Relaxed structures: CsKSiF6

A uniaxial stress strained CsKSiF6 along [110]. Positive strain is tensile. The atoms and the rest of the lattice relaxed, so that the only stress is the imposed one.

CsKSiF6 (F-43m), -0.75% uniaxial strain along [110], relaxed in PBEsol (VASP):
{"group": "Imm2", "cell": {"a": 5.999, "b": 6.065, "c": 8.565}, "sites": [["Cs", "2b", 0, 0.5, 0.2483], ["F", "2a", 0, 0, 0.2003], ["F", "2a", 0, 0, 0.8005], ["F", "8e", 0.2017, 0.1995, 0.0004], ["K", "2b", 0, 0.5, 0.7488], ["Si", "2a", 0, 0, 0.0004]]}

CsKSiF6 (F-43m), +0.75% uniaxial strain along [110], relaxed in PBEsol (VASP):
{"group": "Imm2", "cell": {"a": 6.025, "b": 6.089, "c": 8.53}, "sites": [["Cs", "2b", 0, 0.5, 0.2484], ["F", "2a", 0, 0, 0.201], ["F", "2a", 0, 0, 0.7998], ["F", "8e", 0.2009, 0.1987, 0.0004], ["K", "2b", 0, 0.5, 0.749], ["Si", "2a", 0, 0, 0.0003]]}

CsKSiF6 (F-43m), +1.5% uniaxial strain along [110], relaxed in PBEsol (VASP):
{"group": "Imm2", "cell": {"a": 6.007, "b": 6.135, "c": 8.513}, "sites": [["Cs", "2b", 0, 0.5, 0.2468], ["F", "2a", 0, 0, 0.2017], ["F", "2a", 0, 0, 0.7998], ["F", "8e", 0.2016, 0.1973, 0.0008], ["K", "2b", 0, 0.5, 0.7478], ["Si", "2a", 0, 0, 0.0007]]}

CsKSiF6 (F-43m), +1.5% uniaxial strain along [110], other dimensions held, relaxed in PBEsol (VASP):
{"group": "Imm2", "cell": {"a": 6.044, "b": 6.135, "c": 8.548}, "sites": [["Cs", "2b", 0, 0.5, 0.2478], ["F", "2a", 0, 0, 0.2008], ["F", "2a", 0, 0, 0.8004], ["F", "8e", 0.2004, 0.1973, 0.0006], ["K", "2b", 0, 0.5, 0.7479], ["Si", "2a", 0, 0, 0.0005]]}
